Monoclinic W3TiSe5Te3 from first principles

W3TiSe5Te3 was built from W3MoSe5Te3 (Pm; itself made from WSe2 by substitution) by replacing Mo by Ti.

Method
Structure relaxed by PBE+D3(BJ) in the program VASP.

Computing times, on virtual CPUs of a shared server
Method | k-points | One run
PBE+D3(BJ) (VASP) | 6×10×3 | 3.3 min on 8 CPUs
One run is the wall time to compute the 12-atom cell from scratch, at fixed geometry with those k-points, plus any analysis of its bands, orbitals and charges, which differs between methods.

The density of states is a broadened average over interpolated bands, and can be 20% or more from the value at the Fermi level itself.

Properties
Property | PBE+D3(BJ)
Formation energy (eV/atom) | −0.452
Volume per atom (Å³) | 21.58
Density of states within 0.4 eV of E_F (states/eV per atom) | 0.40

It has no band gap in PBE+D3(BJ), and the states at the Fermi level are mainly W d and Ti d.

Structure
The crystal is monoclinic (Pm). Its primitive cell in POSCAR format:
W3TiSe5Te3
1.0
0 -0.0067 -5.9139
-3.3933 0 0
0 12.9057 0.0165
Se Ti Te W
5 1 3 3
Direct
0.6691 0 0.6276
0.6694 0 0.8749
0.3311 0 0.1181
0.1685 0.5 0.6226
0.1703 0.5 0.8809
0.3189 0 0.7514
0.8321 0.5 0.102
0.8338 0.5 0.3883
0.3319 0 0.3927
0.6585 0 0.2451
0.8451 0.5 0.7517
0.1714 0.5 0.2448